Relaxed structures: In2GaAlSb4

In In2GaAlSb4, a fraction x of the Sb atoms was replaced by As. Every composition used one cell of 8 atoms with 4 of these sites, and the atoms and the lattice relaxed.

In2GaAlSb4 (Pmm2), relaxed in LDA (VASP):
{"group": "Pmm2", "cell": {"a": 4.439, "b": 8.88, "c": 6.265}, "sites": [["Al", "1b", 0, 0.5, 0.9993], ["Ga", "1a", 0, 0, 0.0006], ["In", "2h", 0.5, 0.2485, 0.5], ["Sb", "1c", 0.5, 0, 0.7687], ["Sb", "1d", 0.5, 0.5, 0.764], ["Sb", "2g", 0, 0.2484, 0.2337]]}

In2GaAlSb3As (Pmm2), relaxed in LDA (VASP):
{"group": "Pmm2", "cell": {"a": 4.355, "b": 8.762, "c": 6.155}, "sites": [["Al", "1b", 0, 0.5, 0.0065], ["As", "1c", 0.5, 0, 0.7701], ["Ga", "1a", 0, 0, 0.9786], ["In", "2h", 0.5, 0.2354, 0.5095], ["Sb", "1d", 0.5, 0.5, 0.7615], ["Sb", "2g", 0, 0.2418, 0.2321]]}

In2GaAlSb2As2 (Pmm2), relaxed in LDA (VASP):
{"group": "Pmm2", "cell": {"a": 4.257, "b": 8.609, "c": 6.061}, "sites": [["Al", "1b", 0, 0.5, 0.9799], ["As", "1c", 0.5, 0, 0.7692], ["As", "1d", 0.5, 0.5, 0.7652], ["Ga", "1a", 0, 0, 0.9866], ["In", "2h", 0.5, 0.2485, 0.5188], ["Sb", "2g", 0, 0.2496, 0.2308]]}

In2GaAlSb2As2 (Pmm2), relaxed in r2SCAN (VASP):
{"group": "Pmm2", "cell": {"a": 4.306, "b": 8.691, "c": 6.136}, "sites": [["Al", "1b", 0, 0.5, 0.9791], ["As", "1c", 0.5, 0, 0.7693], ["As", "1d", 0.5, 0.5, 0.7667], ["Ga", "1a", 0, 0, 0.988], ["In", "2h", 0.5, 0.2488, 0.5181], ["Sb", "2g", 0, 0.2507, 0.2304]]}

In2GaAlSbAs3 (Pmm2), relaxed in LDA (VASP):
{"group": "Pmm2", "cell": {"a": 4.208, "b": 8.383, "c": 5.93}, "sites": [["Al", "1b", 0, 0.5, 0.9923], ["As", "1d", 0.5, 0.5, 0.7713], ["As", "2g", 0, 0.2564, 0.2309], ["Ga", "1a", 0, 0, 0.024], ["In", "2h", 0.5, 0.2623, 0.4909], ["Sb", "1c", 0.5, 0, 0.7689]]}

In2GaAlAs4 (Pmm2), relaxed in LDA (VASP):
{"group": "Pmm2", "cell": {"a": 4.121, "b": 8.243, "c": 5.83}, "sites": [["Al", "1b", 0, 0.5, 0.999], ["As", "1c", 0.5, 0, 0.7707], ["As", "1d", 0.5, 0.5, 0.7695], ["As", "2g", 0, 0.2496, 0.23], ["Ga", "1a", 0, 0, 0.0008], ["In", "2h", 0.5, 0.2494, 0.5]]}
